Relaxed structures: Zn2SeTe

In Zn2SeTe, one Zn atom in 14 (next to 1 Se and 3 Te) was replaced by In or Sb. All runs used one cell of 28 atoms, in which the atoms and the lattice relaxed.

In substituting for Zn (next to 1 Se and 3 Te) in Zn2SeTe (R3m), 1 in 14, relaxed in r2SCAN (VASP):
{"group": "R3", "cell": {"a": 11.138, "c": 20.635}, "sites": [["In", "3a", 0, 0, 0.2572], ["Se", "3a", 0, 0, 0.3853], ["Se", "9b", 0.0487, 0.8108, 0.0423], ["Se", "9b", 0.1453, 0.429, 0.3748], ["Te", "3a", 0, 0, 0.8737], ["Te", "9b", 0.0466, 0.8073, 0.5422], ["Te", "9b", 0.132, 0.4147, 0.8709], ["Zn", "3a", 0, 0, 0.7433], ["Zn", "9b", 0.0445, 0.8103, 0.9236], ["Zn", "9b", 0.0481, 0.805, 0.4131], ["Zn", "9b", 0.142, 0.426, 0.7405], ["Zn", "9b", 0.1457, 0.4328, 0.256]]}

In substituting for Zn (next to 1 Se and 3 Te) in Zn2SeTe (R3m), 1 in 14, relaxed in PBEsol (GPAW):
{"group": "R3", "cell": {"a": 11.057, "c": 20.465}, "sites": [["In", "3a", 0, 0, 0.7439], ["Se", "3a", 0, 0, 0.6156], ["Se", "9b", 0.0486, 0.2374, 0.2915], ["Se", "9b", 0.1435, 0.7148, 0.624], ["Te", "3a", 0, 0, 0.1261], ["Te", "9b", 0.0511, 0.253, 0.7955], ["Te", "9b", 0.141, 0.7128, 0.1249], ["Zn", "3a", 0, 0, 0.2561], ["Zn", "9b", 0.0458, 0.2336, 0.4105], ["Zn", "9b", 0.0484, 0.2395, 0.9258], ["Zn", "9b", 0.139, 0.7154, 0.2541], ["Zn", "9b", 0.1426, 0.71, 0.743]]}

Sb substituting for Zn (next to 1 Se and 3 Te) in Zn2SeTe (R3m), 1 in 14, spin-polarized, relaxed in r2SCAN (VASP):
{"group": "R3", "cell": {"a": 11.026, "c": 20.99}, "sites": [["Sb", "3a", 0, 0, 0.7227], ["Se", "3a", 0, 0, 0.5896], ["Se", "9b", 0.0519, 0.2394, 0.2954], ["Se", "9b", 0.1443, 0.7169, 0.6275], ["Te", "3a", 0, 0, 0.1282], ["Te", "9b", 0.0477, 0.2445, 0.8014], ["Te", "9b", 0.1379, 0.7165, 0.1233], ["Zn", "3a", 0, 0, 0.2571], ["Zn", "9b", 0.0494, 0.2387, 0.4137], ["Zn", "9b", 0.0494, 0.242, 0.928], ["Zn", "9b", 0.1344, 0.7142, 0.2501], ["Zn", "9b", 0.1486, 0.7212, 0.7448]]}

Sb substituting for Zn (next to 1 Se and 3 Te) in Zn2SeTe (R3m), 1 in 14, spin-polarized, relaxed in PBEsol (GPAW):
{"group": "R3", "cell": {"a": 10.94, "c": 20.799}, "sites": [["Sb", "3a", 0, 0, 0.2783], ["Se", "3a", 0, 0, 0.413], ["Se", "9b", 0.0504, 0.8108, 0.0393], ["Se", "9b", 0.1452, 0.428, 0.3712], ["Te", "3a", 0, 0, 0.8713], ["Te", "9b", 0.051, 0.8053, 0.5427], ["Te", "9b", 0.138, 0.4238, 0.8658], ["Zn", "3a", 0, 0, 0.7426], ["Zn", "9b", 0.0496, 0.8018, 0.4157], ["Zn", "9b", 0.054, 0.8152, 0.9218], ["Zn", "9b", 0.1421, 0.4255, 0.739], ["Zn", "9b", 0.1447, 0.4276, 0.2527]]}
